Relaxed structures: TiSe2

One point defect at a time was put into TiSe2: Se vacancy; Ti vacancy; Se interstitial. The perfect cell has 27 atoms. Its lattice was held, and the atoms relaxed.

A neutral Se interstitial in TiSe2 (P-3m1), 27-atom cell, relaxed in PBE+D3(BJ):
{"group": "R3m", "cell": {"a": 10.446, "c": 17.587}, "sites": [["Se", "3a", 0, 0, 0.4661], ["Se", "9b", 0.1097, 0.5548, 0.5752], ["Se", "9b", 0.1099, 0.2197, 0.245], ["Se", "9b", 0.1109, 0.5554, 0.2466], ["Se", "9b", 0.2015, 0.403, 0.0905], ["Se", "9b", 0.2188, 0.1094, 0.0862], ["Se", "9b", 0.2205, 0.4409, 0.422], ["Ti", "3a", 0, 0, 0.3296], ["Ti", "3a", 0, 0, 0.6731], ["Ti", "3a", 0, 0, 0.9951], ["Ti", "18c", 0.0006, 0.3365, 0.3305]]}
